Relaxed structures: VO2

One point defect at a time was put into VO2: O vacancy; V vacancy; B interstitial. The perfect cell has 24 atoms. Its lattice was held, and the atoms relaxed.

A neutral B interstitial in VO2 (P42/mnm), 24-atom cell, spin-polarized, relaxed in PBEsol (Quantum ESPRESSO):
{"group": "C2", "cell": {"a": 9.077, "b": 11.218, "c": 6.418, "beta": 135.0}, "sites": [["B", "2b", 0, 0.805, 0.5], ["O", "4c", 0.0364, 0.4898, 0.2821], ["O", "4c", 0.0393, 0.7449, 0.3375], ["O", "4c", 0.0523, 0.9942, 0.2934], ["O", "4c", 0.0584, 0.2441, 0.3056], ["O", "4c", 0.2018, 0.8652, 0.7411], ["O", "4c", 0.2415, 0.1158, 0.1892], ["O", "4c", 0.2458, 0.6202, 0.2094], ["O", "4c", 0.2474, 0.8658, 0.189], ["V", "4c", 0.2262, 0.2336, 0.9629], ["V", "4c", 0.2367, 0.3763, 0.5105], ["V", "4c", 0.2376, 0.9978, 0.9829], ["V", "4c", 0.2452, 0.6122, 0.5076]]}
